Computed properties of Sc4O4TeSe (Cmmm)

This crystal was built from Bi2O2Se (I4/mmm) by replacing 50% of the Se by Te in an ordered pattern, then replacing Bi by Sc.

How was it computed?
r2SCAN: meta-GGA DFT (VASP), gave the structure
PBEsol: plane-wave DFT (VASP), relaxed for itself
SevenNet-l3i5: machine-learned potential, relaxed for itself

Computing times, on virtual CPUs of a shared server
Method | k-points | Work | Runs | Total CPU time
r2SCAN (VASP) | 6×6×6 | 6 cells of 10 atoms, relaxed | 42 | 4.1 h
PBEsol (VASP) | 6×6×6 | 6 cells of 10 atoms, relaxed | 47 | 2.7 h
LAK (VASP) | 6×6×6 | 6 cells of 10 atoms, fixed geometry | 26 | 2.3 h
SevenNet-l3i5 | n/a | 6 cells of 10 atoms, relaxed, some with phonons and elastic constants | 132 | 1.3 min
This crystal was computed as one of a series. A total includes any relaxation, mostly from another method's geometry, and further runs for band edges, spin states, other properties or references, whose cells and meshes can differ.

A machine-learned potential finds that this structure, once disturbed, distorts and gains at least 45 meV per atom. Spin-orbit coupling is left out of the properties listed below, though the crystal holds Te.

What does the calculation predict?
Property | r2SCAN | PBEsol | SevenNet-l3i5
Band gap (eV) | 0.98 | 0.62 | n/a
Formation energy (eV/atom) | −3.100 | −2.902 | −2.797
Volume per atom (Å³) | 15.61 | 15.19 | 16.17

In r2SCAN the gap is indirect; the valence edge is mainly Se p and Te p; the conduction edge is mainly Sc d.

What is known of its stability?
At 0 K, SevenNet-l3i5 finds it unstable against strain.

Where are the atoms?
The crystal is orthorhombic (Cmmm). Its primitive cell in fractional coordinates:
a, b, c = 5.19, 5.19, 6.35 Å; α, β, γ = 114.12°, 90°, 90°
O 0.7498 0 0.5
O 0.2502 0.5 0.5
O 0.7498 0.5 0.5
O 0.2502 0 0.5
Te 0 0 0
Se 0.5 0.5 0
Sc 0 0.3363 0.6727
Sc 0.5 0.8361 0.6722
Sc 0.5 0.1639 0.3278
Sc 0 0.6637 0.3273